Relaxed structures: CaAu2Al

In CaAu2Al, one Ca atom in 8 was replaced by Mg, Sr or Zr. All runs used one cell of 32 atoms, in which the atoms and the lattice relaxed.

CaAu2Al (R-3m), relaxed in HSE06:
{"group": "R-3m", "cell": {"a": 4.478, "c": 15.198}, "sites": [["Al", "3b", 0, 0, 0.5], ["Au", "6c", 0, 0, 0.2054], ["Ca", "3a", 0, 0, 0]]}

Mg substituting for Ca in CaAu2Al (R-3m), 1 in 8, relaxed in r2SCAN:
{"group": "R-3m", "cell": {"a": 8.9, "c": 29.709}, "sites": [["Al", "6c", 0, 0, 0.2518], ["Al", "18h", 0.0004, 0.5002, 0.7494], ["Au", "6c", 0, 0, 0.1002], ["Au", "6c", 0, 0, 0.3957], ["Au", "18h", 0.0011, 0.5005, 0.8963], ["Au", "18h", 0.0014, 0.5007, 0.6063], ["Ca", "3b", 0, 0, 0.5], ["Ca", "9d", 0, 0.5, 0.5], ["Ca", "9e", 0, 0.5, 0], ["Mg", "3a", 0, 0, 0]]}

Mg substituting for Ca in CaAu2Al (R-3m), 1 in 8, relaxed in PBEsol:
{"group": "R-3m", "cell": {"a": 8.89, "c": 28.867}, "sites": [["Al", "6c", 0, 0, 0.2523], ["Al", "18h", 0.0003, 0.5002, 0.7496], ["Au", "6c", 0, 0, 0.1011], ["Au", "6c", 0, 0, 0.3947], ["Au", "18h", 0.0011, 0.5006, 0.8955], ["Au", "18h", 0.0019, 0.501, 0.6072], ["Ca", "3b", 0, 0, 0.5], ["Ca", "9d", 0, 0.5, 0.5], ["Ca", "9e", 0, 0.5, 0], ["Mg", "3a", 0, 0, 0]]}

Mg substituting for Ca in CaAu2Al (R-3m), 1 in 8, relaxed in HSE06:
{"group": "R-3m", "cell": {"a": 8.967, "c": 29.63}, "sites": [["Al", "6c", 0, 0, 0.2525], ["Al", "18h", 0.0005, 0.5002, 0.7497], ["Au", "6c", 0, 0, 0.099], ["Au", "6c", 0, 0, 0.3959], ["Au", "18h", 0.0005, 0.5003, 0.8969], ["Au", "18h", 0.0007, 0.5004, 0.6055], ["Ca", "3b", 0, 0, 0.5], ["Ca", "9d", 0, 0.5, 0.5], ["Ca", "9e", 0, 0.5, 0], ["Mg", "3a", 0, 0, 0]]}

Sr substituting for Ca in CaAu2Al (R-3m), 1 in 8, relaxed in r2SCAN:
{"group": "R-3m", "cell": {"a": 8.908, "c": 30.691}, "sites": [["Al", "6c", 0, 0, 0.2495], ["Al", "18h", 0.0007, 0.5004, 0.2487], ["Au", "6c", 0, 0, 0.1051], ["Au", "6c", 0, 0, 0.3961], ["Au", "18h", 0.0015, 0.5007, 0.1038], ["Au", "18h", 0.0015, 0.5008, 0.3983], ["Ca", "3b", 0, 0, 0.5], ["Ca", "9d", 0, 0.5, 0.5], ["Ca", "9e", 0, 0.5, 0], ["Sr", "3a", 0, 0, 0]]}

Sr substituting for Ca in CaAu2Al (R-3m), 1 in 8, relaxed in PBEsol:
{"group": "R-3m", "cell": {"a": 8.894, "c": 29.911}, "sites": [["Al", "6c", 0, 0, 0.2493], ["Al", "18h", 0.0007, 0.5003, 0.2486], ["Au", "6c", 0, 0, 0.1059], ["Au", "6c", 0, 0, 0.3957], ["Au", "18h", 0.0013, 0.5006, 0.1044], ["Au", "18h", 0.0015, 0.5008, 0.3977], ["Ca", "3b", 0, 0, 0.5], ["Ca", "9d", 0, 0.5, 0.5], ["Ca", "9e", 0, 0.5, 0], ["Sr", "3a", 0, 0, 0]]}

Sr substituting for Ca in CaAu2Al (R-3m), 1 in 8, relaxed in HSE06:
{"group": "R-3m", "cell": {"a": 8.96, "c": 30.813}, "sites": [["Al", "6c", 0, 0, 0.2493], ["Al", "18h", 0.0007, 0.5003, 0.2488], ["Au", "6c", 0, 0, 0.1042], ["Au", "6c", 0, 0, 0.3973], ["Au", "18h", 0.0012, 0.5006, 0.3992], ["Au", "18h", 0.0012, 0.5006, 0.1027], ["Ca", "3b", 0, 0, 0.5], ["Ca", "9d", 0, 0.5, 0.5], ["Ca", "9e", 0, 0.5, 0], ["Sr", "3a", 0, 0, 0]]}

Zr substituting for Ca in CaAu2Al (R-3m), 1 in 8, relaxed in r2SCAN:
{"group": "R-3m", "cell": {"a": 8.918, "c": 29.094}, "sites": [["Al", "6c", 0, 0, 0.2466], ["Al", "18h", 0.0007, 0.5004, 0.7467], ["Au", "6c", 0, 0, 0.1079], ["Au", "6c", 0, 0, 0.3968], ["Au", "18h", 0.0052, 0.5026, 0.897], ["Au", "18h", 0.0115, 0.5057, 0.6098], ["Ca", "3b", 0, 0, 0.5], ["Ca", "9d", 0, 0.5, 0.5], ["Ca", "9e", 0, 0.5, 0], ["Zr", "3a", 0, 0, 0]]}

Zr substituting for Ca in CaAu2Al (R-3m), 1 in 8, relaxed in PBEsol:
{"group": "R-3m", "cell": {"a": 8.938, "c": 27.933}, "sites": [["Al", "6c", 0, 0, 0.2452], ["Al", "18h", 0.0003, 0.5002, 0.7456], ["Au", "6c", 0, 0, 0.1079], ["Au", "6c", 0, 0, 0.3952], ["Au", "18h", 0.0044, 0.5022, 0.8953], ["Au", "18h", 0.0101, 0.505, 0.611], ["Ca", "3b", 0, 0, 0.5], ["Ca", "9d", 0, 0.5, 0.5], ["Ca", "9e", 0, 0.5, 0], ["Zr", "3a", 0, 0, 0]]}

Zr substituting for Ca in CaAu2Al (R-3m), 1 in 8, relaxed in HSE06:
{"group": "R-3m", "cell": {"a": 8.999, "c": 28.761}, "sites": [["Al", "6c", 0, 0, 0.2445], ["Al", "18h", 0.0001, 0.5001, 0.2553], ["Au", "6c", 0, 0, 0.1072], ["Au", "6c", 0, 0, 0.3973], ["Au", "18h", 0.0057, 0.5028, 0.8973], ["Au", "18h", 0.0119, 0.506, 0.6099], ["Ca", "3b", 0, 0, 0.5], ["Ca", "9d", 0, 0.5, 0.5], ["Ca", "9e", 0, 0.5, 0], ["Zr", "3a", 0, 0, 0]]}
